Cs2FeSe2 (Ibam)

Cs2FeSe2 was built from K2MnSe2 (Ibam) by replacing Mn by Fe, then replacing K by Cs.

The geometry is from r2SCAN (500 eV cutoff) under symmetry constraints. Values from the hybrid HISS, PBEsol and the machine-learned potential PET-OMat-S follow a separate relaxation.

Computing times, on virtual CPUs of a shared AMD EPYC server
Method | k-points | One run
r2SCAN | 6×6×6 | 3.8 min on 2 CPUs
PBEsol | 6×6×6 | 2.1 min on 2 CPUs
r2SCAN+rVV10 | 6×6×6 | 2.3 min on 4 CPUs
HSE06 | 3×3×3 | 2.5 min on 4 CPUs
HISS | 3×3×3 | 2.1 min on 4 CPUs
PET-OMat-S | n/a | under 1 s on 1 CPU
PBEsol+DMFT (w2dynamics) | 6×6×6 | not given
One run is the wall time to compute the 10-atom cell from scratch, at fixed geometry with those k-points, plus any analysis of its bands, orbitals and charges, which differs between methods. Semilocal runs correct the energies, forces and stresses of HSE06 and HISS for a coarse k-mesh, and a single run's time leaves them out. DMFT's k-points and times are for primitive cells, which can have fewer atoms, and one run covers its bands and all the iterations of its loop.

HISS is a doubly range-separated hybrid on PBE, with exact exchange only at middle range. Bulk Cs2FeSe2 was computed with parallel spins. At its relaxed geometry under PBEsol, the lower of two antiparallel starts ends within 15 meV per magnetic atom, so the true order is left open. A review of the runs doubts the band gap from HSE06, as the run may have ended in a false, metastable or unconverged electronic or spin state.

Band gap (eV): r2SCAN gives 1.11, HISS gives 2.34, PBEsol gives 0.30
Formation energy (eV/atom): r2SCAN gives −1.062, PBEsol gives −0.800, PET-OMat-S gives −0.805
Spin moment per atom (μB): r2SCAN gives 0.80, HISS gives 0.80, PBEsol gives 0.80
Volume per atom (Å³): r2SCAN gives 35.63, HISS gives 36.67, PBEsol gives 33.79, PET-OMat-S gives 36.74
Bulk modulus (GPa): r2SCAN gives 20, PBEsol gives 19, PET-OMat-S gives 15
Harmonic-mean electron mass (m_e): PBEsol gives 1.136
Shear modulus (GPa): r2SCAN gives 7, PBEsol gives 7, PET-OMat-S gives 8

In r2SCAN the conduction edge is mainly Fe d. Dynamical mean-field theory (PBEsol+DMFT in w2dynamics; U = 6.6 eV and J = 0.82 eV on Fe d; a static U of 3 eV on Se p) describes the paramagnet at 600 K. Such results depend on U and J, and a gap is typically 0.6 eV off. The paramagnet is an insulator, whose states are 85% Fe d just below the gap and 43% just above. It has a gap of about 1.3 eV and unscreened d moments of up to 3.8 μB.

At 0 K, PBEsol finds no imaginary vibration at the zone centre.

data_Cs2FeSe2
_symmetry_space_group_name_H-M 'Ibam'
_symmetry_Int_Tables_number 72
_cell_length_a 7.613
_cell_length_b 14.453
_cell_length_c 6.476
_cell_angle_alpha 90
_cell_angle_beta 90
_cell_angle_gamma 90
loop_
_atom_site_label
_atom_site_fract_x
_atom_site_fract_y
_atom_site_fract_z
Cs1 0.334 0.1483 0
Fe1 0 0 0.25
Se1 0.3271 0.4061 0